Relaxed structures: NbSi3C4

One point defect at a time was put into NbSi3C4: C vacancy (site 2 of 4); Si-on-Nb antisite. The perfect cell has 32 atoms. Its lattice was held, and the atoms relaxed.

A neutral C vacancy (site 2 of 4) in NbSi3C4 (P3m1), 32-atom cell, relaxed in r2SCAN (VASP):
{"group": "P3m1", "cell": {"a": 6.294, "c": 10.588}, "sites": [["C", "1b", "1/3", "2/3", 0.5243], ["C", "1b", "1/3", "2/3", 0.992], ["C", "1c", "2/3", "1/3", 0.2298], ["C", "3d", 0.0022, 0.5011, 0.7581], ["C", "3d", 0.1698, 0.3397, 0.2262], ["C", "3d", 0.3332, 0.1666, 0.9955], ["C", "3d", 0.3413, 0.1706, 0.5238], ["Nb", "1b", "1/3", "2/3", 0.3195], ["Nb", "3d", 0.3264, 0.1632, 0.3136], ["Si", "1a", 0, 0, 0.5172], ["Si", "1b", "1/3", "2/3", 0.8138], ["Si", "1c", "2/3", "1/3", 0.0543], ["Si", "3d", 0.0004, 0.5002, 0.5768], ["Si", "3d", 0.1677, 0.3355, 0.0508], ["Si", "3d", 0.342, 0.171, 0.8169]]}

A neutral C vacancy (site 2 of 4) in NbSi3C4 (P3m1), 32-atom cell, relaxed in PBEsol (VASP):
{"group": "P3m1", "cell": {"a": 6.279, "c": 10.571}, "sites": [["C", "1b", "1/3", "2/3", 0.5238], ["C", "1b", "1/3", "2/3", 0.9919], ["C", "1c", "2/3", "1/3", 0.2309], ["C", "3d", 0.0021, 0.501, 0.7578], ["C", "3d", 0.17, 0.34, 0.2268], ["C", "3d", 0.333, 0.1665, 0.9954], ["C", "3d", 0.3415, 0.1708, 0.5233], ["Nb", "1b", "1/3", "2/3", 0.3207], ["Nb", "3d", 0.326, 0.163, 0.3145], ["Si", "1a", 0, 0, 0.5174], ["Si", "1b", "1/3", "2/3", 0.8134], ["Si", "1c", "2/3", "1/3", 0.054], ["Si", "3d", 0.0005, 0.5003, 0.5766], ["Si", "3d", 0.1678, 0.3357, 0.0507], ["Si", "3d", 0.3401, 0.17, 0.8161]]}

A neutral Si-on-Nb antisite in NbSi3C4 (P3m1), 32-atom cell, relaxed in r2SCAN (VASP):
{"group": "P3m1", "cell": {"a": 6.294, "c": 10.588}, "sites": [["C", "1a", 0, 0, 0.5007], ["C", "1a", 0, 0, 0.9916], ["C", "1b", "1/3", "2/3", 0.2339], ["C", "1c", "2/3", "1/3", 0.7559], ["C", "3d", 0.0015, 0.5007, 0.5186], ["C", "3d", 0.1656, 0.3313, 0.7541], ["C", "3d", 0.307, 0.1535, 0.2326], ["C", "3d", 0.5001, 0.0002, 0.9961], ["Nb", "3d", 0.5073, 0.0146, 0.3153], ["Si", "1a", 0, 0, 0.3095], ["Si", "1a", 0, 0, 0.8121], ["Si", "1b", "1/3", "2/3", 0.0547], ["Si", "1c", "2/3", "1/3", 0.5709], ["Si", "3d", 0.1671, 0.3342, 0.5711], ["Si", "3d", 0.3282, 0.1641, 0.0537], ["Si", "3d", 0.5007, 0.0013, 0.8127]]}

A neutral Si-on-Nb antisite in NbSi3C4 (P3m1), 32-atom cell, relaxed in PBEsol (VASP):
{"group": "P3m1", "cell": {"a": 6.279, "c": 10.571}, "sites": [["C", "1a", 0, 0, 0.5011], ["C", "1a", 0, 0, 0.9917], ["C", "1b", "1/3", "2/3", 0.2342], ["C", "1c", "2/3", "1/3", 0.7557], ["C", "3d", 0.001, 0.5005, 0.5177], ["C", "3d", 0.1657, 0.3314, 0.7538], ["C", "3d", 0.3078, 0.1539, 0.2332], ["C", "3d", 0.5001, 0.0003, 0.9961], ["Nb", "3d", 0.5064, 0.0127, 0.3153], ["Si", "1a", 0, 0, 0.3121], ["Si", "1a", 0, 0, 0.812], ["Si", "1b", "1/3", "2/3", 0.0543], ["Si", "1c", "2/3", "1/3", 0.571], ["Si", "3d", 0.167, 0.334, 0.5706], ["Si", "3d", 0.3284, 0.1642, 0.054], ["Si", "3d", 0.5005, 0.0011, 0.8125]]}
